Relaxed structures: VW2B2

One point defect at a time was put into VW2B2: W vacancy; H interstitial. The perfect cell has 30 atoms. Its lattice was held, and the atoms relaxed.

A neutral W vacancy in VW2B2 (P4/mbm), 30-atom cell, relaxed in r2SCAN:
{"group": "Amm2", "cell": {"a": 9.405, "b": 8.305, "c": 8.305}, "sites": [["B", "2b", 0.5, 0, 0.1136], ["B", "2b", 0.5, 0, 0.8876], ["B", "4c", 0.1659, 0, 0.8863], ["B", "4c", 0.1674, 0, 0.1138], ["B", "4e", 0.5, 0.1138, 0.499], ["B", "8f", 0.1625, 0.1098, 0.5006], ["V", "4e", 0.5, 0.2493, 0.7503], ["V", "8f", 0.1629, 0.245, 0.749], ["W", "2a", 0, 0, 0.3197], ["W", "4c", 0.3315, 0, 0.678], ["W", "4c", 0.3328, 0, 0.3225], ["W", "4d", 0, 0.1786, 0.0002], ["W", "8f", 0.3319, 0.1785, 0.0008]]}

A neutral W vacancy in VW2B2 (P4/mbm), 30-atom cell, relaxed in PBEsol:
{"group": "Amm2", "cell": {"a": 9.373, "b": 8.274, "c": 8.274}, "sites": [["B", "2b", 0.5, 0, 0.1144], ["B", "2b", 0.5, 0, 0.8872], ["B", "4c", 0.1653, 0, 0.885], ["B", "4c", 0.1672, 0, 0.1141], ["B", "4e", 0.5, 0.1145, 0.4989], ["B", "8f", 0.1622, 0.1102, 0.5012], ["V", "4e", 0.5, 0.2491, 0.7502], ["V", "8f", 0.1626, 0.2452, 0.7488], ["W", "2a", 0, 0, 0.3203], ["W", "4c", 0.3317, 0, 0.6781], ["W", "4c", 0.3321, 0, 0.3228], ["W", "4d", 0, 0.1787, 0], ["W", "8f", 0.3316, 0.1783, 0.0007]]}

A neutral W vacancy in VW2B2 (P4/mbm), 30-atom cell, relaxed in r2SCAN+SOC:
{"group": "Amm2", "cell": {"a": 9.403, "b": 8.303, "c": 8.303}, "sites": [["B", "2b", 0.5, 0, 0.1138], ["B", "2b", 0.5, 0, 0.8876], ["B", "4c", 0.1658, 0, 0.8862], ["B", "4c", 0.1674, 0, 0.1139], ["B", "4e", 0.5, 0.114, 0.4989], ["B", "8f", 0.1624, 0.1098, 0.5006], ["V", "4e", 0.5, 0.2492, 0.7503], ["V", "8f", 0.1628, 0.2449, 0.749], ["W", "2a", 0, 0, 0.3199], ["W", "4c", 0.3316, 0, 0.6779], ["W", "4c", 0.3328, 0, 0.3225], ["W", "4d", 0, 0.1784, 0.0002], ["W", "8f", 0.3318, 0.1783, 0.0009]]}

A neutral H interstitial in VW2B2 (P4/mbm), 30-atom cell, relaxed in r2SCAN:
31
Lattice="5.8728 0 0 0 5.8728 0 0 0 9.4049" pbc="T T T"
V 0.006 5.861 -0.001
W 1.881 1.014 1.567
W 4.851 1.876 1.567
H 3.059 2.521 1.567
W 1.036 3.98 1.567
W 3.988 4.833 1.567
B 0.676 2.253 3.142
B 5.203 3.6 3.141
B 2.266 5.188 3.141
V 0.006 5.861 3.136
B 3.616 0.65 3.151
V 2.936 2.938 3.218
W 1.895 1.028 4.71
W 4.839 1.885 4.709
W 1.036 3.972 4.711
W 3.981 4.829 4.711
B 3.61 0.667 6.27
B 0.676 2.256 6.27
V 2.938 2.927 6.27
B 5.2 3.599 6.27
B 2.266 5.19 6.27
V 0.003 5.866 6.27
W 1.895 1.028 7.83
W 4.839 1.885 7.831
W 1.036 3.972 7.829
W 3.981 4.829 7.829
V 2.936 2.938 9.322
B 3.616 0.65 9.388
B 0.676 2.253 9.398
B 5.203 3.6 9.398
B 2.266 5.188 9.399

A neutral H interstitial in VW2B2 (P4/mbm), 30-atom cell, relaxed in PBEsol:
31
Lattice="5.8507 0 0 0 5.8507 0 0 0 9.3733" pbc="T T T"
W 1.877 1.01 1.562
W 4.832 1.869 1.562
H 3.035 2.554 1.562
W 1.034 3.962 1.562
W 3.972 4.812 1.562
B 3.606 0.653 3.139
B 0.678 2.24 3.132
B 5.181 3.588 3.131
B 2.255 5.163 3.131
V 0.005 5.838 3.127
V 2.926 2.924 3.219
W 1.889 1.02 4.695
W 4.824 1.878 4.694
W 1.03 3.955 4.696
W 3.966 4.812 4.696
B 3.601 0.667 6.249
B 0.678 2.242 6.249
V 2.927 2.915 6.249
B 5.177 3.588 6.249
B 2.255 5.165 6.249
V 0.003 5.842 6.249
W 1.889 1.02 7.803
W 4.824 1.878 7.804
W 1.03 3.955 7.802
W 3.966 4.812 7.801
V 2.926 2.924 9.279
B 3.606 0.653 9.358
B 0.678 2.24 9.366
B 5.181 3.588 9.366
B 2.255 5.163 9.367
V 0.005 5.838 9.371

A neutral H interstitial in VW2B2 (P4/mbm), 30-atom cell, relaxed in r2SCAN+SOC:
31
Lattice="5.8713 0 0 0 5.8713 0 0 0 9.4027" pbc="T T T"
W 1.881 1.012 1.567
W 4.852 1.876 1.567
H 3.061 2.512 1.567
W 1.035 3.979 1.567
W 3.986 4.834 1.567
B 0.677 2.253 3.141
B 5.201 3.6 3.141
B 2.265 5.186 3.141
V 0.005 5.86 3.135
B 3.616 0.651 3.151
V 2.935 2.937 3.215
W 1.895 1.028 4.709
W 4.838 1.886 4.708
W 1.035 3.971 4.71
W 3.979 4.829 4.71
B 3.61 0.668 6.268
B 0.677 2.255 6.268
V 2.937 2.927 6.268
B 5.198 3.599 6.268
B 2.265 5.189 6.268
V 0.003 5.864 6.268
W 1.895 1.028 7.828
W 4.838 1.886 7.829
W 1.035 3.971 7.827
W 3.979 4.829 7.827
V 2.935 2.937 9.322
B 3.616 0.651 9.386
B 0.677 2.253 9.396
B 5.201 3.6 9.396
B 2.265 5.186 9.396
V 0.005 5.86 9.402
